Relaxed structures: SnGe2SeTe2

Shear strain was applied to SnGe2SeTe2 between [0001] and [1-100]. The strain is the decrease of the right angle between them, in hundredths of a radian. Only the atoms relaxed in the strained cells.

SnGe2SeTe2 (P3m1), relaxed in LDA (VASP):
{"group": "P3m1", "cell": {"a": 4.149, "c": 10.348}, "sites": [["Ge", "1a", 0, 0, 0.327], ["Ge", "1c", "2/3", "1/3", 0.6591], ["Se", "1a", 0, 0, 0.827], ["Sn", "1b", "1/3", "2/3", 0.9721], ["Te", "1b", "1/3", "2/3", 0.5128], ["Te", "1c", "2/3", "1/3", 0.1811]]}

SnGe2SeTe2 (P3m1), +1.8% shear strain between [0001] and [1-100], relaxed in LDA (VASP):
{"group": "Cm", "cell": {"a": 7.187, "b": 4.149, "c": 10.349, "beta": 91.03}, "sites": [["Ge", "2a", 0.1567, 0.5, 0.659], ["Ge", "2a", 0.3222, 0, 0.3269], ["Se", "2a", 0.3159, 0, 0.8271], ["Sn", "2a", 0.4872, 0.5, 0.972], ["Te", "2a", 0.15, 0.5, 0.1812], ["Te", "2a", 0.484, 0.5, 0.5129]]}

SnGe2SeTe2 (P3m1), +3.6% shear strain between [0001] and [1-100], relaxed in LDA (VASP):
{"group": "Cm", "cell": {"a": 7.188, "b": 4.149, "c": 10.35, "beta": 92.06}, "sites": [["Ge", "2a", 0.1609, 0.5, 0.659], ["Ge", "2a", 0.3251, 0, 0.327], ["Se", "2a", 0.3122, 0, 0.8271], ["Sn", "2a", 0.4885, 0.5, 0.9721], ["Te", "2a", 0.1472, 0.5, 0.1812], ["Te", "2a", 0.4821, 0.5, 0.5127]]}

SnGe2SeTe2 (P3m1), +5.4% shear strain between [0001] and [1-100], relaxed in LDA (VASP):
{"group": "Cm", "cell": {"a": 7.189, "b": 4.149, "c": 10.352, "beta": 93.09}, "sites": [["Ge", "2a", 0.1645, 0.5, 0.6588], ["Ge", "2a", 0.3275, 0, 0.3269], ["Se", "2a", 0.3091, 0, 0.8273], ["Sn", "2a", 0.4896, 0.5, 0.9722], ["Te", "2a", 0.1446, 0.5, 0.1813], ["Te", "2a", 0.4806, 0.5, 0.5126]]}
